Relaxed structures from a DFT study of interstitial Cl in MgAl2O4 (Fd-3m)

They can include metastable forms and reference structures, such as a clean host or a free molecule. Learned potentials proposed many of the starting structures, and made any amorphous part.

A periodic cell (Al24ClMg12O48, charge -1), relaxed in HSE06:
85
Lattice="-8.0847 -4.0424 4.0424 -4.0424 4.0424 8.0847 -4.0424 8.0847 -4.0424" pbc="T T T"
Al -4.008 6.101 -2.053
O -5.896 6.225 -1.951
Al -2.076 1.986 -0.126
O -9.965 4.01 -0.075
O -4.075 6.212 -0.119
O -5.892 8.007 -0.139
Al -7.997 4.105 -0.045
O -6.062 4.221 0.035
Al -5.972 6.101 -0.033
O -3.921 1.928 0.1
O -7.896 6.01 0.074
Mg -11.15 5.276 1.014
Mg -6.979 9.118 1.003
Mg -7.116 1.13 1.116
O -10.227 1.965 1.824
O -7.758 4.142 1.805
O -3.866 0.157 1.939
O -2.066 1.93 1.853
O -6.076 6.001 1.883
Al -1.958 0.049 1.99
Al -3.927 2.079 1.994
Al -5.919 4.079 1.952
Al -7.951 6.033 2.012
O -8.202 7.965 2.043
O -8.214 -0.118 2.129
O -5.804 2.192 2.092
O -12.153 3.969 2.117
O -4.026 3.988 2.105
O -9.681 5.626 2.258
Mg -9.533 3.666 2.506
Mg -5.021 -0.954 3.019
Mg -4.989 7.118 3.029
O -8.313 -2.045 3.765
O -10.109 -0.204 3.772
Cl -8.16 2.294 3.792
O -9.982 7.982 3.829
O -4.039 2.166 3.93
O -5.831 3.961 3.901
O -8.097 6.247 3.945
Al -5.877 2.082 3.977
Al -3.937 4.09 4.009
Al -10.077 6.073 4.017
Al -8.054 8.112 4
O -6.154 0.266 4.057
Al -12.102 4.099 4.072
O -6.154 8.261 4.083
O -7.985 10.02 4.066
Al -8.158 -0.228 4.211
O -12.011 6.029 4.158
O -10.25 4.2 4.261
Mg -7.082 4.995 4.978
Mg -11.065 9.132 5.018
Mg -10.84 1.071 5.076
O -7.363 -0.998 5.729
O -8.886 0.645 5.679
O -6.309 1.924 5.915
O -3.911 4.154 5.906
O -10.202 6.071 5.95
O -7.971 8.257 5.871
Al -5.999 0.068 5.978
O -12.079 4.302 5.981
Al -12.126 6.166 6.035
O -6.002 6.152 6.045
Al -8.261 2.192 6.179
O -8.23 4.029 6.233
Al -10.176 4.21 6.15
O -14.03 6.268 6.165
O -12.214 8.063 6.161
O -10.21 2.439 6.336
Mg -8.963 -0.887 6.934
Mg -5.069 3.069 7.018
Mg -8.999 7.126 7.043
O -12.212 6.252 7.95
O -8.227 2.199 8.022
Al -14.138 6.128 8.04
Al -10.147 2.135 8.148
O -9.992 4.076 8.104
Al -8.113 4.108 8.147
O -10.155 0.189 8.2
O -12.017 1.946 8.211
O -6.202 4.137 8.161
Al -12.182 2.034 10.048
O -10.231 1.964 10.03
Al -14.136 4.058 10.041
Al -10.094 0.075 10.106

A periodic cell (Al24ClMg12O48, charge +3), relaxed in HSE06:
85
Lattice="-8.0847 -4.0424 4.0424 -4.0424 4.0424 8.0847 -4.0424 8.0847 -4.0424" pbc="T T T"
Al -4.079 6.072 -2.046
O -5.987 6.193 -1.921
Al -2.039 2.011 -0.062
O -9.998 3.936 -0.094
O -4.192 6.201 -0.134
O -5.981 7.993 -0.104
O -3.961 1.917 0.029
Al -8.093 4.046 0.007
Al -6.088 6.039 -0.043
O -6.172 4.168 0.138
O -7.98 5.953 0.14
Mg -7.079 1.018 1.017
Mg -11.15 5.059 0.988
O -2.154 1.922 1.842
Al -4.045 2.052 1.842
Mg -6.14 8.298 1.832
O -3.957 0.153 1.884
O -10.25 1.89 1.88
O -7.947 4.15 1.948
O -6.164 6.079 1.94
Al -2.056 0.019 1.973
Al -6.046 4.074 2.021
Al -8.128 6.005 2.033
O -8.22 -0.099 2.123
O -12.274 3.945 2.111
O -4.175 3.98 2.129
O -10.024 6.192 2.115
O -5.937 2.135 2.182
O -8.16 7.927 2.157
Mg -5.039 -0.983 3.046
Mg -9.189 3.061 2.986
Mg -4.896 6.929 3.216
O -3.859 2.28 3.734
O -8.218 -1.899 3.927
O -10.059 -0.124 3.899
O -8.232 6.176 3.927
O -10.029 7.987 3.899
Al -8.2 -0.01 4.03
Al -6.371 2.083 3.995
O -5.922 3.902 3.957
Al -12.107 4.062 3.986
Al -10.131 6.061 4.044
O -6.184 8.19 4.014
O -6.233 0.162 4.147
O -8.134 1.916 4.143
Al -3.994 4.143 4.063
Al -8.136 8.086 4.086
O -8.002 9.985 4.136
O -10.259 4.152 4.165
O -12.028 5.956 4.153
Cl -3.972 1.165 4.814
Mg -11.133 1.035 5.018
Mg -11.146 9.107 5.046
Mg -7.106 5.054 5.06
O -8.06 0.117 5.937
O -6.238 1.905 5.893
O -7.986 8.191 5.928
O -3.922 4.124 5.956
O -12.162 4.151 5.962
O -10.246 5.937 5.952
Al -6.225 -0.026 6.082
Al -8.2 2.024 6.075
O -8.233 3.916 6.146
Al -10.131 4.04 6.073
Al -12.095 6.118 6.064
O -5.941 6.178 6.123
Al -6.082 8.077 6.05
O -10.073 2.146 6.204
O -14.032 6.171 6.183
O -12.236 7.985 6.191
Mg -9.133 7.097 7.04
Mg -9.15 -1.045 7.082
Mg -5.08 3.019 7.051
O -8.202 2.142 7.963
O -10.018 3.94 7.973
Al -8.102 4.043 8.046
O -12.248 6.186 7.98
Al -10.063 2.036 8.136
Al -14.174 6.104 8.11
O -10.186 0.126 8.217
O -6.201 4.155 8.156
O -11.931 1.886 8.298
O -10.19 1.912 10.045
Al -10.105 0.014 10.119
Al -12.099 2.018 10.158

A periodic cell (Al24ClMg12O48, charge +3, net moment 2 μB), relaxed in DD-RSH-CAM:
85
Lattice="-8.0847 -4.0424 4.0424 -4.0424 4.0424 8.0847 -4.0424 8.0847 -4.0424" pbc="T T T"
Al -4.109 6.068 -2.036
O -6.001 6.185 -1.913
Al -2.027 2.017 -0.066
O -10.021 3.927 -0.099
O -4.252 6.24 -0.119
O -5.985 7.941 -0.148
O -3.944 1.911 0.039
Al -8.127 4.038 0.011
Al -6.126 5.949 -0.04
O -6.2 4.123 0.132
O -7.989 5.932 0.133
Mg -7.091 1.024 1.015
Mg -11.17 5.074 0.992
O -2.116 1.9 1.803
Al -2.049 0.013 1.882
O -3.931 0.158 1.875
O -10.272 1.899 1.923
Al -4.022 2.061 1.854
O -7.956 4.147 1.929
O -6.182 6.072 1.925
Mg -6.235 8.235 1.873
Al -6.053 4.035 2.038
Al -8.148 6.015 2.05
O -8.241 -0.09 2.114
O -12.291 3.941 2.137
O -4.183 4.003 2.096
O -10.035 6.165 2.137
O -5.933 2.129 2.179
O -8.198 7.886 2.207
Mg -9.155 3.055 3.016
Mg -5.04 -0.941 3.065
Mg -4.902 6.932 3.213
O -3.778 2.365 3.668
O -8.225 -1.896 3.905
O -10.042 -0.117 3.9
O -5.913 3.892 3.948
O -10.04 7.963 3.926
Al -8.163 -0.009 4.042
Al -6.327 2.041 4.022
Al -12.05 4.074 3.997
Al -3.978 4.145 4.044
Al -10.118 6.066 4.035
O -8.243 6.142 3.955
O -6.199 8.207 4.02
O -6.271 0.14 4.149
Al -8.157 8.064 4.077
O -8.107 1.914 4.151
O -10.25 4.147 4.182
O -12.032 5.946 4.158
O -8.008 9.988 4.16
Cl -3.844 1.246 4.78
Mg -11.129 1.052 5.012
Mg -11.167 9.103 5.032
Mg -7.089 5.03 5.063
O -8.048 0.111 5.949
O -6.264 1.906 5.918
O -3.897 4.145 5.946
O -12.211 4.173 5.937
O -7.986 8.202 5.929
O -10.237 5.921 5.955
Al -12.035 6.103 6.038
Al -6.183 -0.017 6.071
Al -8.158 2.011 6.079
Al -10.087 4.031 6.078
O -5.944 6.187 6.122
Al -6.086 8.073 6.072
O -10.055 2.159 6.198
O -8.229 3.917 6.158
O -14.045 6.204 6.219
O -12.26 7.958 6.189
Mg -5.067 3.007 7.015
Mg -9.109 7.076 7.04
Mg -9.161 -1.029 7.071
O -12.326 6.165 7.925
O -8.215 2.165 7.967
O -10.023 3.951 7.962
Al -8.098 4.049 8.042
Al -10.059 2.051 8.128
O -6.195 4.147 8.121
O -10.155 0.172 8.237
Al -14.221 6.103 8.196
O -11.926 1.892 8.291
O -10.196 1.957 10.047
Al -10.102 0.117 10.122
Al -12.108 2.042 10.149

A periodic cell (Al24ClMg12O48, charge +2, net moment 1 μB), relaxed in DD-RSH-CAM:
85
Lattice="-8.0847 -4.0424 4.0424 -4.0424 4.0424 8.0847 -4.0424 8.0847 -4.0424" pbc="T T T"
Al -4.067 6.067 -2.057
O -5.971 6.183 -1.924
O -4.154 6.171 -0.156
Al -2.035 1.999 -0.059
O -9.985 3.939 -0.091
O -5.917 7.952 -0.122
O -3.961 1.912 0.034
Al -8.082 4.055 0.01
Al -6.059 6.057 -0.04
O -6.165 4.179 0.147
O -7.969 5.955 0.143
Mg -7.076 1.021 1.033
Mg -11.148 5.059 0.982
O -2.149 1.915 1.827
Al -4.039 2.05 1.837
Mg -6.19 8.35 1.776
O -3.947 0.158 1.891
O -10.242 1.881 1.866
O -7.943 4.167 1.949
O -6.167 6.072 1.937
Al -2.037 0.009 1.991
Al -6.049 4.07 2.025
Al -8.129 6.027 2.034
O -8.233 -0.111 2.12
O -12.253 3.931 2.1
O -4.18 3.983 2.125
O -10.033 6.18 2.124
O -5.925 2.131 2.204
O -8.205 7.919 2.169
Mg -9.193 3.064 2.983
Mg -5.051 -0.971 3.066
Mg -4.918 6.952 3.192
O -3.815 2.32 3.711
O -8.232 -1.911 3.916
O -10.046 -0.138 3.892
O -8.244 6.169 3.931
O -10.038 7.977 3.908
Al -8.189 -0.024 4.035
Al -6.391 2.055 4.016
O -5.917 3.882 3.959
Al -12.122 4.041 3.983
Al -10.144 6.06 4.044
O -6.188 8.198 4.011
O -6.298 0.139 4.149
O -8.15 1.915 4.144
Al -3.995 4.166 4.057
Al -8.14 8.083 4.064
O -7.993 9.979 4.133
O -10.27 4.151 4.172
O -12.026 5.948 4.159
Cl -3.997 1.228 4.787
Mg -11.119 1.027 5.017
Mg -11.144 9.113 5.046
Mg -7.113 5.042 5.057
O -8.075 0.11 5.947
O -6.29 1.905 5.912
O -3.915 4.132 5.942
O -7.978 8.185 5.909
O -12.159 4.155 5.961
O -10.254 5.933 5.954
Al -6.082 8.073 6.044
Al -6.225 -0.031 6.082
Al -8.194 2.018 6.084
Al -10.136 4.042 6.077
Al -12.106 6.119 6.081
O -5.949 6.171 6.125
Al -14.132 8.091 6.083
O -10.064 2.15 6.209
O -8.247 3.917 6.16
O -13.979 6.191 6.214
O -12.221 7.993 6.2
Mg -5.082 3.009 7.039
Mg -9.131 7.1 7.037
Mg -9.156 -1.049 7.093
O -8.217 2.15 7.97
O -10.019 3.94 7.979
O -12.218 6.206 8.003
Al -10.068 2.04 8.141
Al -8.102 4.038 8.054
Al -14.147 6.103 8.094
O -10.188 0.152 8.222
O -6.21 4.15 8.157
O -11.946 1.901 8.289
O -10.205 1.917 10.044
Al -12.106 2.019 10.154

A periodic cell (Al24ClMg12O48, charge +1), relaxed in DD-RSH-CAM:
85
Lattice="-8.0847 -4.0424 4.0424 -4.0424 4.0424 8.0847 -4.0424 8.0847 -4.0424" pbc="T T T"
Al -4.036 6.034 -2.046
Al -6.019 8.097 -2.036
O -5.893 6.212 -1.921
Al -2.049 1.986 -0.068
O -4.114 6.2 -0.122
O -5.88 8.001 -0.135
O -9.951 3.939 0.027
Al -7.997 4.072 -0.016
Al -5.997 6.093 -0.01
O -3.894 1.882 0.097
O -6.094 4.19 0.097
O -7.905 5.998 0.089
Mg -11.211 5.16 0.887
Mg -6.98 9.087 1.043
Mg -7.044 1.063 1.078
O -7.874 4.243 1.843
O -3.864 0.132 1.923
O -10.268 1.893 1.86
O -2.057 1.895 1.876
O -6.102 5.997 1.893
Al -3.925 2.05 1.984
Al -5.899 4.105 1.982
Al -8.011 6.108 1.992
O -5.775 2.173 2.112
O -12.086 3.94 2.127
O -4.018 3.965 2.117
O -9.967 6.075 2.105
O -8.22 7.982 2.083
O -8.216 -0.093 2.152
Mg -9.804 3.723 2.342
Mg -5.016 -0.964 3.033
Mg -4.996 7.081 3.061
Cl -8.062 2.693 3.4
O -8.243 -1.909 3.859
O -10.063 -0.213 3.888
O -3.997 2.148 3.933
O -5.776 3.971 3.909
O -8.18 6.188 3.893
O -9.985 7.97 3.89
Al -5.788 2.059 4.011
Al -3.928 4.092 4.034
Al -8.075 8.087 4.022
Al -8.15 -0.115 4.053
O -6.233 0.2 4.108
Al -12.107 4.066 4.092
Al -10.097 6.085 4.078
O -6.171 8.197 4.126
O -7.982 9.98 4.108
O -10.252 4.207 4.181
O -12.005 5.981 4.205
O -8.539 1.626 4.467
Mg -10.995 1.077 5.013
Mg -7.073 4.998 4.997
Mg -11.066 9.085 5.088
O -6.231 1.944 5.852
O -7.982 8.188 5.912
O -7.933 0.023 6.002
Al -6.074 -0.003 6.045
O -11.994 4.184 5.99
O -3.877 4.162 5.971
O -10.188 5.97 5.971
Al -6.077 8.072 6.041
Al -10.091 4.053 6.106
Al -12.09 6.079 6.103
O -5.953 6.148 6.113
Al -14.117 8.108 6.094
Al -8.118 1.988 6.231
O -8.19 3.893 6.196
O -14.002 6.215 6.217
O -12.219 8 6.218
O -10.024 2.158 6.322
Mg -5.051 3.026 7.03
Mg -9.099 -1.029 7.124
Mg -9.04 7.07 7.081
O -8.161 2.138 8.047
O -9.954 3.966 8.04
O -12.199 6.204 7.995
Al -8.066 4.051 8.115
Al -14.134 6.039 8.077
O -10.158 0.15 8.248
O -11.967 1.935 8.235
Al -10.092 2.07 8.163
O -6.141 4.142 8.186
O -10.207 1.925 10.057
Al -12.141 2.026 10.075

A periodic cell (Al24ClMg12O48, net moment 1 μB), relaxed in DD-RSH-CAM:
85
Lattice="-8.0847 -4.0424 4.0424 -4.0424 4.0424 8.0847 -4.0424 8.0847 -4.0424" pbc="T T T"
Al -4.117 6.049 -2.026
O -6.03 6.204 -1.943
O -4.329 6.097 -0.178
O -6.039 7.979 -0.151
O -10.051 3.976 -0.086
Al -2.098 2.046 0.017
Al -8.146 4.075 0.033
Al -6.153 6.023 -0.035
O -3.992 1.908 0.125
O -6.259 4.123 0.057
O -8.04 5.966 0.113
Mg -7.157 1.011 1.011
Mg -11.162 5.096 1.031
Mg -7.104 9.129 1.02
O -6.204 5.881 1.816
O -3.996 0.134 1.935
O -2.202 1.921 1.925
O -8.007 4.146 1.87
Al -2.106 0.012 2.009
O -10.291 1.986 1.981
Al -4.105 2.046 2.033
Al -6.119 4.019 1.981
Al -8.078 6.07 2.029
Al -10.159 0.073 2.089
O -6.013 2.135 2.149
O -12.307 3.941 2.11
O -4.209 3.933 2.14
O -8.252 8.034 2.109
O -8.254 -0.093 2.186
O -10.008 6.198 2.187
Mg -5.116 -0.992 3.046
Mg -9.14 3.117 3.125
Mg -5.68 6.622 3.539
O -7.636 6.42 3.808
O -4.225 2.149 3.948
Al -12.278 3.948 3.924
O -6.006 3.959 3.942
O -8.274 -1.889 3.963
O -10.057 -0.085 3.972
O -9.969 7.91 3.998
Al -8.049 8.157 4.047
Al -8.141 0.018 4.076
Al -6.129 2.032 4.063
Al -4.103 4.034 4.073
O -9.012 4.854 4.129
Al -10.26 6.115 4.071
O -6.235 0.12 4.177
O -8.018 1.908 4.224
O -12.077 5.876 4.186
O -8.025 10.027 4.179
O -6.175 8.35 4.275
O -10.599 3.633 4.407
Mg -11.189 1.12 5.068
Mg -7.239 4.982 5.096
Mg -11.134 9.084 5.07
O -7.982 0.076 6.012
O -6.22 1.89 6
O -3.997 4.155 6.005
O -10.363 5.887 5.995
O -8.029 8.208 5.964
Al -6.068 0.004 6.061
Al -10.006 3.96 6.101
Al -12.211 6.218 6.126
Al -8.107 1.957 6.158
O -14.092 6.241 6.205
O -6.02 6.197 6.174
O -12.304 8.022 6.18
O -9.987 2.044 6.303
Cl -12.398 3.929 6.282
O -8.192 3.852 6.315
Mg -9.18 -1.007 7.096
Mg -5.12 3.048 7.108
Mg -9.151 7.06 7.072
O -10.029 3.911 8.014
O -12.298 6.248 8.001
Al -10.164 2 8.145
O -8.233 2.102 8.063
Al -8.133 4.018 8.159
O -6.237 4.176 8.225
Al -14.184 6.131 8.158
O -10.286 0.095 8.253
O -12.093 1.864 8.279
O -10.296 1.915 10.035
Al -10.201 0.027 10.147
Al -12.2 2.024 10.155

A periodic cell (Al24ClMg12O48, charge -1), relaxed in DD-RSH-CAM:
85
Lattice="-8.0847 -4.0424 4.0424 -4.0424 4.0424 8.0847 -4.0424 8.0847 -4.0424" pbc="T T T"
Al -4.015 6.103 -2.051
O -5.899 6.228 -1.951
Al -2.072 1.993 -0.126
O -9.966 4.004 -0.084
O -4.084 6.217 -0.122
O -5.898 8.005 -0.139
Al -8.002 4.101 -0.05
O -6.068 4.224 0.037
Al -5.972 6.1 -0.035
O -3.913 1.927 0.096
O -7.893 6.002 0.072
Mg -11.153 5.284 1.024
Mg -6.987 9.12 1.002
Mg -7.11 1.123 1.109
O -2.074 1.925 1.847
O -10.245 1.981 1.816
O -7.759 4.151 1.789
O -3.867 0.165 1.924
O -6.088 5.996 1.879
Al -1.964 0.05 1.992
Al -3.927 2.084 1.986
Al -5.925 4.078 1.952
Al -7.96 6.023 2.009
O -8.219 -0.123 2.124
O -5.799 2.196 2.093
O -12.167 3.969 2.116
O -4.034 3.984 2.111
O -8.209 7.952 2.05
O -9.684 5.612 2.269
Mg -9.521 3.667 2.517
Mg -5.015 -0.951 3.013
Mg -4.999 7.118 3.027
O -8.311 -2.03 3.766
O -10.093 -0.205 3.775
Cl -8.149 2.303 3.793
O -9.977 7.966 3.826
O -4.041 2.174 3.923
O -5.824 3.957 3.901
O -8.097 6.252 3.944
Al -5.862 2.084 3.972
Al -3.939 4.097 4.011
Al -10.078 6.061 4.02
Al -8.051 8.112 4.009
O -6.14 0.278 4.06
Al -12.114 4.097 4.069
O -6.156 8.262 4.094
O -7.988 10.016 4.07
Al -8.156 -0.235 4.224
O -12.008 6.021 4.163
O -10.274 4.204 4.259
Mg -7.074 5.009 4.983
Mg -11.068 9.128 5.02
Mg -10.83 1.062 5.086
O -7.345 -0.988 5.72
O -8.863 0.65 5.682
O -6.306 1.923 5.918
O -3.908 4.161 5.905
O -10.207 6.052 5.949
O -7.968 8.258 5.877
Al -5.992 0.082 5.978
O -12.074 4.297 5.979
Al -12.13 6.157 6.037
Al -10.176 4.196 6.14
O -5.993 6.158 6.053
Al -8.265 2.195 6.194
O -8.23 4.023 6.232
O -14.029 6.266 6.168
O -12.216 8.052 6.161
O -10.196 2.434 6.34
Mg -8.956 -0.895 6.923
Mg -5.064 3.076 7.028
Mg -9.01 7.125 7.043
O -12.217 6.252 7.948
O -8.232 2.202 8.021
Al -14.143 6.128 8.041
Al -10.151 2.134 8.147
O -9.986 4.072 8.097
Al -8.113 4.112 8.138
O -10.164 0.195 8.202
O -12.014 1.952 8.214
O -6.204 4.15 8.164
Al -12.178 2.036 10.05
O -10.228 1.962 10.022
Al -14.135 4.067 10.05
Al -10.094 0.073 10.101

A periodic cell (Al24ClMg12O48, charge +3), relaxed in DD-RSH-CAM:
85
Lattice="-8.0847 -4.0424 4.0424 -4.0424 4.0424 8.0847 -4.0424 8.0847 -4.0424" pbc="T T T"
Al -2.028 4.056 -2.029
Al -4.098 6.093 -2.015
O -6.022 6.254 -1.854
Al -2.022 2.034 -0.103
O -10.009 3.977 -0.051
O -4.288 6.292 -0.077
O -6.307 8.3 -0.057
O -3.949 1.905 -0.023
Al -8.121 4.049 0.038
Al -6.119 5.932 -0.001
O -6.177 4.135 0.152
O -7.971 5.965 0.153
Mg -7.078 1.011 1.007
Mg -11.172 5.089 1.027
Al -2.055 0.027 1.804
O -3.941 0.143 1.81
O -2.149 1.911 1.77
Al -4.059 2.071 1.761
O -10.279 1.929 1.932
O -6.184 6.07 1.927
Al -6.056 4.037 2.044
O -7.939 4.176 1.965
O -8.219 -0.101 2.115
O -4.168 3.958 2.113
Al -8.143 6.03 2.098
Mg -6.316 8.434 2.078
O -5.932 2.13 2.152
O -12.348 3.987 2.199
O -10.033 6.167 2.172
O -8.218 7.876 2.27
Mg -5.069 -1.009 3.007
Mg -9.139 3.059 3.017
Mg -4.906 6.923 3.168
O -3.856 2.172 3.636
O -8.216 -1.904 3.899
O -10.028 -0.109 3.893
O -5.881 3.867 3.943
Al -8.137 -0.02 4.028
Al -6.311 2.03 3.998
Al -12.021 4.095 4.048
O -8.253 6.145 4.014
O -10.045 7.979 3.967
O -6.223 0.138 4.125
O -8.081 1.908 4.144
Al -3.973 4.126 4.053
Al -10.142 6.084 4.077
Al -8.174 8.071 4.129
O -6.191 8.21 4.072
O -10.241 4.141 4.198
O -12.039 5.95 4.168
O -8.01 10.01 4.195
Cl -3.642 0.85 4.335
Mg -11.135 1.046 5.006
Mg -7.066 5.024 5.063
Mg -11.165 9.12 5.067
O -8.002 0.11 5.933
O -6.172 1.885 5.869
O -3.908 4.127 5.924
O -12.27 4.18 5.931
O -10.292 5.906 5.977
O -8.002 8.231 5.971
Al -6.12 -0.017 6.083
Al -8.136 1.992 6.059
O -8.213 3.895 6.139
Al -10.073 4.036 6.078
Al -12.148 6.121 6.105
O -5.936 6.197 6.112
Al -14.146 8.094 6.082
O -10.045 2.148 6.179
O -12.238 7.996 6.226
O -14.03 6.233 6.264
Mg -9.128 -1.038 7.042
Mg -5.038 2.989 7.004
Mg -9.151 7.071 7.017
O -8.199 2.136 7.94
O -10.012 3.926 7.947
Al -8.099 4.026 8.002
O -12.259 6.211 8.033
Al -10.061 2.011 8.103
O -6.188 4.145 8.079
O -10.186 0.116 8.198
Al -14.171 6.166 8.164
O -11.935 1.877 8.262
O -10.202 1.9 10.003
Al -12.099 2.025 10.128

A periodic cell (Al24ClMg12O48, charge +3), relaxed in HSE06:
85
Lattice="-8.0847 -4.0424 4.0424 -4.0424 4.0424 8.0847 -4.0424 8.0847 -4.0424" pbc="T T T"
Al -4.096 6.092 -2.011
O -6.025 6.246 -1.86
Al -2.022 2.033 -0.101
O -4.283 6.286 -0.071
O -6.264 8.277 -0.082
O -3.951 1.909 -0.031
O -10.015 3.98 -0.049
Al -8.124 4.046 0.037
Al -6.117 5.935 -0.003
O -6.177 4.13 0.148
O -7.977 5.971 0.151
Mg -7.077 1.011 1.005
Mg -11.178 5.083 1.031
Al -2.06 0.028 1.823
O -3.955 0.14 1.816
O -2.151 1.921 1.78
Al -4.063 2.076 1.762
O -10.276 1.931 1.937
O -6.184 6.078 1.932
Al -6.058 4.042 2.044
O -7.944 4.171 1.966
O -8.21 -0.096 2.116
O -5.937 2.132 2.144
O -4.165 3.968 2.112
Al -8.148 6.026 2.096
Mg -6.304 8.414 2.064
O -12.345 3.985 2.196
O -10.039 6.164 2.167
O -8.218 7.885 2.254
Mg -5.065 -1.01 3.005
Mg -9.14 3.061 3.015
Mg -4.902 6.92 3.179
O -3.884 2.186 3.65
O -8.21 -1.904 3.908
O -10.032 -0.104 3.897
O -5.883 3.881 3.947
Al -8.135 -0.014 4.03
Al -6.299 2.036 3.997
Al -12.033 4.097 4.048
O -8.248 6.146 4.014
O -10.049 7.982 3.969
O -6.207 0.136 4.124
O -8.083 1.913 4.139
Al -3.972 4.126 4.057
Al -10.145 6.081 4.076
Al -8.174 8.073 4.131
O -6.187 8.202 4.075
O -10.239 4.138 4.19
O -12.048 5.958 4.164
O -8.014 10.009 4.191
Cl -3.643 0.834 4.339
Mg -11.135 1.05 5.001
Mg -7.064 5.023 5.062
Mg -11.164 9.121 5.067
O -8.007 0.107 5.937
O -6.164 1.889 5.873
O -3.913 4.127 5.936
O -12.26 4.172 5.94
O -10.289 5.912 5.979
O -8.003 8.228 5.978
Al -6.123 -0.015 6.083
Al -8.134 1.995 6.056
O -8.212 3.899 6.13
Al -10.084 4.036 6.076
Al -12.148 6.121 6.099
O -5.934 6.194 6.106
Al -14.147 8.091 6.083
O -10.049 2.143 6.179
O -14.047 6.225 6.245
O -12.233 8 6.222
Mg -9.133 -1.038 7.041
Mg -5.039 2.99 7.009
Mg -9.155 7.074 7.015
O -8.192 2.135 7.942
O -10.016 3.929 7.952
Al -8.098 4.03 8.001
O -12.263 6.201 8.029
Al -10.058 2.011 8.106
O -6.183 4.144 8.082
O -10.178 0.111 8.197
Al -14.176 6.162 8.161
O -11.929 1.88 8.267
O -10.194 1.898 10.011
Al -12.096 2.025 10.133
Al -14.154 4.057 10.097

A periodic cell (Al24ClMg12O48, net moment 1 μB), relaxed in HSE06:
85
Lattice="-8.0847 -4.0424 4.0424 -4.0424 4.0424 8.0847 -4.0424 8.0847 -4.0424" pbc="T T T"
Al -4.046 6.104 -2.057
O -5.93 6.231 -1.947
Al -2.07 2.034 -0.097
O -9.997 4.003 -0.082
O -4.117 6.218 -0.123
O -5.925 8.012 -0.133
Al -8.029 4.103 -0.046
O -6.101 4.219 0.044
Al -6.012 6.108 -0.037
O -3.926 1.948 0.094
O -7.932 6.012 0.074
Mg -7.101 1.118 1.05
Mg -11.196 5.231 0.969
Mg -7.014 9.117 1.009
O -10.258 1.971 1.827
O -7.812 4.154 1.814
O -3.896 0.168 1.924
O -2.089 1.948 1.859
O -6.115 6.002 1.879
Al -1.983 0.055 1.996
Al -3.958 2.083 1.988
Al -5.967 4.082 1.956
Al -7.991 6.045 2.004
O -8.238 7.967 2.044
O -8.222 -0.088 2.088
O -5.843 2.181 2.095
O -12.182 3.974 2.118
O -4.065 3.988 2.105
O -9.753 5.653 2.233
Mg -9.574 3.668 2.499
Mg -5.046 -0.944 3.022
Mg -5.037 7.113 3.035
O -8.283 -1.941 3.782
O -10.082 -0.127 3.798
Cl -8.2 2.289 3.817
O -4.07 2.165 3.925
O -5.861 3.973 3.901
O -8.137 6.242 3.933
O -9.989 8 3.862
Al -8.165 -0.115 4.014
Al -5.899 2.095 3.975
Al -3.966 4.098 4.009
Al -10.107 6.075 4.037
Al -8.082 8.114 4.014
O -6.237 0.246 4.091
Al -12.133 4.091 4.083
O -6.186 8.254 4.09
O -8.012 10.026 4.078
O -10.269 4.189 4.245
O -12.041 5.997 4.204
Mg -10.975 1.084 5.037
Mg -7.087 5.033 4.99
Mg -11.086 9.126 5.045
O -8.559 0.5 5.714
O -7.313 -1.07 5.949
O -6.274 1.964 5.906
O -3.929 4.178 5.916
O -7.992 8.252 5.89
Al -6.011 0.133 6.02
O -12.062 4.245 6.001
O -10.219 6.038 5.957
Al -6.086 8.125 5.993
Al -10.161 4.153 6.117
Al -12.14 6.133 6.061
O -5.997 6.188 6.07
Al -8.19 2.181 6.188
O -8.21 4.023 6.222
O -14.052 6.251 6.168
O -12.24 8.045 6.166
O -10.094 2.321 6.264
Mg -9.023 -0.95 7.016
Mg -5.071 3.092 7.034
Mg -9.045 7.121 7.042
O -8.206 2.193 8.02
O -9.998 4.031 8.045
Al -14.171 6.122 8.039
O -12.242 6.244 7.954
Al -10.13 2.109 8.126
Al -8.107 4.115 8.127
O -10.173 0.178 8.191
O -12.012 1.95 8.184
O -6.19 4.181 8.167
Al -12.176 2.044 10.032
O -10.236 1.969 10.013
Al -10.107 0.066 10.102
